Relaxed structures: Sr2ZnAsBi

In Sr2ZnAsBi, one Bi atom in 6 was replaced by Se or Sn. All runs used one cell of 30 atoms, in which the atoms and the lattice relaxed.

Se substituting for Bi in Sr2ZnAsBi (Cmc21), 1 in 6, relaxed in r2SCAN:
30
Lattice="4.4313 -0.021 -7.4049 -6.6465 9.3586 0.0266 6.6448 9.3574 0.0251" pbc="T T T"
Sr 2.209 9.141 -7.195
Sr 6.647 9.109 -7.24
Sr 4.435 18.489 -7.194
Zn 0.006 11.734 -6.696
Zn 4.429 11.707 -6.692
Zn 8.86 11.694 -6.678
Se 6.646 12.343 -5.608
Sr 6.654 5.748 -5.362
Bi 4.412 3.071 -5.324
Sr 2.197 5.697 -5.346
Bi 2.239 12.419 -5.306
Sr 4.435 15.061 -5.338
As -0.005 7.944 -5.192
As 4.438 8.015 -5.194
As 2.211 17.388 -5.169
Sr 6.644 9.676 -3.566
Sr -2.205 9.515 -3.481
Sr 2.205 9.5 -3.491
Zn -0.007 6.904 -3.004
Zn 4.457 6.968 -3.014
Zn 2.192 16.344 -2.986
Bi 2.232 6.259 -1.66
Sr -2.209 12.984 -1.655
Sr 2.211 12.98 -1.709
Bi -2.24 6.268 -1.642
Bi 0.005 15.622 -1.611
Sr -0.005 3.669 -1.525
As -4.443 10.745 -1.493
As 0.017 10.721 -1.468
As 4.423 10.748 -1.482

Se substituting for Bi in Sr2ZnAsBi (Cmc21), 1 in 6, relaxed in PBEsol:
30
Lattice="4.3972 -0.0223 -7.2987 -6.5957 9.226 0.0281 6.5935 9.2244 0.0266" pbc="T T T"
Sr 6.596 8.975 -7.156
Sr 2.189 9.014 -7.107
Sr 4.402 18.227 -7.107
Zn 0.003 11.548 -6.592
Zn 4.399 11.505 -6.569
Zn 8.79 11.491 -6.557
Se 6.595 12.179 -5.513
Sr 2.173 5.609 -5.256
Sr 6.604 5.669 -5.269
Bi 4.383 3.04 -5.229
Bi 2.217 12.255 -5.209
Sr 4.407 14.841 -5.242
As -0.005 7.84 -5.142
As 4.402 7.91 -5.15
As 8.79 7.927 -5.15
Sr 2.19 9.365 -3.457
Sr 6.59 9.549 -3.54
Sr -2.187 9.379 -3.447
Zn 4.422 6.896 -2.957
Zn -0.006 6.843 -2.936
Zn 2.173 16.145 -2.925
Sr 2.192 12.791 -1.655
Bi -2.226 6.168 -1.598
Bi 2.217 6.15 -1.618
Sr -2.188 12.795 -1.613
Bi 0.004 15.387 -1.567
Sr -0.009 3.61 -1.501
As -4.409 10.582 -1.503
As 0.016 10.557 -1.471
As 4.389 10.584 -1.486

Sn substituting for Bi in Sr2ZnAsBi (Cmc21), 1 in 6, relaxed in r2SCAN:
30
Lattice="4.41 0.0066 -7.4536 -6.6148 9.4621 -0.0082 6.6152 9.4624 -0.0081" pbc="T T T"
Sr 2.22 9.291 -7.256
Sr 6.616 9.278 -7.256
Sr 4.395 18.749 -7.277
Zn -0.009 11.889 -6.806
Zn 4.52 11.899 -6.795
Zn 8.719 11.904 -6.799
Sr 2.17 5.817 -5.483
Sr 6.612 5.826 -5.467
Sr 4.449 15.282 -5.488
Bi 4.383 3.109 -5.392
Bi 2.229 12.578 -5.411
Sn 6.617 12.609 -5.367
As 2.21 17.54 -5.254
As 0.003 8.129 -5.243
As 4.403 8.077 -5.246
Sr 6.61 9.662 -3.566
Sr -2.207 9.627 -3.536
Sr 2.211 9.64 -3.532
Zn 0.004 7.038 -3.073
Zn 4.404 7.032 -3.064
Zn 2.208 16.491 -3.075
Sr -0.012 3.655 -1.822
Bi 2.204 6.341 -1.673
Bi -2.201 6.361 -1.675
Sr -2.194 13.115 -1.743
Sr 2.209 13.131 -1.73
Bi -0.002 15.804 -1.693
As -4.409 10.831 -1.509
As 0 10.831 -1.518
As 4.41 10.828 -1.513

Sn substituting for Bi in Sr2ZnAsBi (Cmc21), 1 in 6, relaxed in PBEsol:
30
Lattice="4.3713 0.0066 -7.3555 -6.5567 9.3316 -0.0082 6.5571 9.3319 -0.0081" pbc="T T T"
Sr 2.201 9.17 -7.176
Sr 6.558 9.151 -7.178
Sr 4.356 18.497 -7.197
Zn -0.008 11.709 -6.705
Zn 4.479 11.721 -6.695
Zn 8.643 11.727 -6.7
Sr 2.153 5.74 -5.399
Sr 6.553 5.744 -5.381
Sr 4.408 15.074 -5.405
Bi 4.342 3.075 -5.3
Bi 2.212 12.414 -5.318
Sn 6.559 12.45 -5.276
As 0.003 8.028 -5.205
As 4.366 7.976 -5.205
As 2.189 17.307 -5.213
Sr -2.187 9.489 -3.504
Sr 2.191 9.502 -3.502
Sr 6.552 9.528 -3.534
Zn 0.004 6.952 -3.028
Zn 4.367 6.953 -3.015
Zn 2.187 16.279 -3.027
Sr -0.013 3.604 -1.777
Sr -2.175 12.931 -1.708
Sr 2.19 12.946 -1.7
Bi 2.185 6.242 -1.63
Bi -2.182 6.265 -1.63
Bi -0.002 15.577 -1.647
As -4.371 10.671 -1.517
As 0.001 10.67 -1.525
As 4.371 10.667 -1.521
